Relaxed structures: Ta3Sn

In Ta3Sn, one Sn atom in 8 was replaced by Mn, Ge or As. All runs used one cell of 32 atoms, in which the atoms and the lattice relaxed.

Mn substituting for Sn in Ta3Sn (Pm-3n), 1 in 8, relaxed in r2SCAN:
{"group": "Im-3", "cell": {"a": 10.535}, "sites": [["Mn", "2a", 0, 0, 0], ["Sn", "6b", 0, 0, 0.5], ["Sn", "8c", 0.25, 0.25, 0.25], ["Ta", "24g", 0, 0.1224, 0.242], ["Ta", "24g", 0, 0.3745, 0.2477]]}

Mn substituting for Sn in Ta3Sn (Pm-3n), 1 in 8, relaxed in PBEsol:
{"group": "Im-3", "cell": {"a": 10.47}, "sites": [["Mn", "2a", 0, 0, 0], ["Sn", "6b", 0, 0, 0.5], ["Sn", "8c", 0.25, 0.25, 0.25], ["Ta", "24g", 0, 0.1225, 0.2416], ["Ta", "24g", 0, 0.3749, 0.2479]]}

Mn substituting for Sn in Ta3Sn (Pm-3n), 1 in 8, relaxed in HSE06:
{"group": "Im-3", "cell": {"a": 10.531}, "sites": [["Mn", "2a", 0, 0, 0], ["Sn", "6b", 0, 0, 0.5], ["Sn", "8c", 0.25, 0.25, 0.25], ["Ta", "24g", 0, 0.1224, 0.2415], ["Ta", "24g", 0, 0.3743, 0.2475]]}

Ge substituting for Sn in Ta3Sn (Pm-3n), 1 in 8, relaxed in r2SCAN:
{"group": "Im-3", "cell": {"a": 10.551}, "sites": [["Ge", "2a", 0, 0, 0], ["Sn", "6b", 0, 0, 0.5], ["Sn", "8c", 0.25, 0.25, 0.25], ["Ta", "24g", 0, 0.1241, 0.2436], ["Ta", "24g", 0, 0.375, 0.2507]]}

Ge substituting for Sn in Ta3Sn (Pm-3n), 1 in 8, relaxed in PBEsol:
{"group": "Im-3", "cell": {"a": 10.486}, "sites": [["Ge", "2a", 0, 0, 0], ["Sn", "6b", 0, 0, 0.5], ["Sn", "8c", 0.25, 0.25, 0.25], ["Ta", "24g", 0, 0.1241, 0.2434], ["Ta", "24g", 0, 0.3751, 0.2507]]}

Ge substituting for Sn in Ta3Sn (Pm-3n), 1 in 8, relaxed in HSE06:
{"group": "Im-3", "cell": {"a": 10.549}, "sites": [["Ge", "2a", 0, 0, 0], ["Sn", "6b", 0, 0, 0.5], ["Sn", "8c", 0.25, 0.25, 0.25], ["Ta", "24g", 0, 0.1244, 0.2432], ["Ta", "24g", 0, 0.3752, 0.2508]]}

As substituting for Sn in Ta3Sn (Pm-3n), 1 in 8, relaxed in r2SCAN:
{"group": "Im-3", "cell": {"a": 10.547}, "sites": [["As", "2a", 0, 0, 0], ["Sn", "6b", 0, 0, 0.5], ["Sn", "8c", 0.25, 0.25, 0.25], ["Ta", "24g", 0, 0.1244, 0.2439], ["Ta", "24g", 0, 0.3751, 0.2508]]}

As substituting for Sn in Ta3Sn (Pm-3n), 1 in 8, relaxed in PBEsol:
{"group": "Im-3", "cell": {"a": 10.482}, "sites": [["As", "2a", 0, 0, 0], ["Sn", "6b", 0, 0, 0.5], ["Sn", "8c", 0.25, 0.25, 0.25], ["Ta", "24g", 0, 0.1243, 0.2436], ["Ta", "24g", 0, 0.3753, 0.2509]]}

As substituting for Sn in Ta3Sn (Pm-3n), 1 in 8, relaxed in HSE06:
{"group": "Im-3", "cell": {"a": 10.543}, "sites": [["As", "2a", 0, 0, 0], ["Sn", "6b", 0, 0, 0.5], ["Sn", "8c", 0.25, 0.25, 0.25], ["Ta", "24g", 0, 0.1245, 0.2436], ["Ta", "24g", 0, 0.3751, 0.2507]]}
